Relaxed structures: MgGeF4

In MgGeF4, every Ge atom was replaced by Sn or Pb. Each began in the structure of MgGeF4, and the atoms and the lattice relaxed within its symmetry.

MgGeF4 (Pmn21), unstable to distortion according to a learned potential, relaxed in rev-vdW-DF2 (VASP):
{"group": "Pmn2_1", "cell": {"a": 3.652, "b": 6.039, "c": 6.45}, "sites": [["F", "2a", 0, 0.2653, 0.8462], ["F", "2a", 0, 0.3047, 0.396], ["F", "2a", 0, 0.7163, 0.6155], ["F", "2a", 0, 0.9597, 0.1146], ["Ge", "2a", 0, 0.4711, 0.0964], ["Mg", "2a", 0, 0.9806, 0.4314]]}

MgPbF4 (Pmn21), unstable to distortion according to a learned potential, relaxed in rev-vdW-DF2 (VASP):
{"group": "Pmn2_1", "cell": {"a": 3.786, "b": 6.082, "c": 6.821}, "sites": [["F", "2a", 0, 0.2548, 0.8331], ["F", "2a", 0, 0.2872, 0.4104], ["F", "2a", 0, 0.7228, 0.6086], ["F", "2a", 0, 0.9573, 0.1189], ["Mg", "2a", 0, 0.965, 0.423], ["Pb", "2a", 0, 0.5273, 0.1061]]}

MgSnF4 (Pmn21), held on the lattice of MgGeF4, relaxed in rev-vdW-DF2 (VASP):
{"group": "Pmn2_1", "cell": {"a": 3.653, "b": 6.041, "c": 6.448}, "sites": [["F", "2a", 0, 0.2526, 0.834], ["F", "2a", 0, 0.2905, 0.4078], ["F", "2a", 0, 0.7188, 0.6196], ["F", "2a", 0, 0.9613, 0.1111], ["Mg", "2a", 0, 0.9673, 0.4278], ["Sn", "2a", 0, 0.518, 0.0997]]}
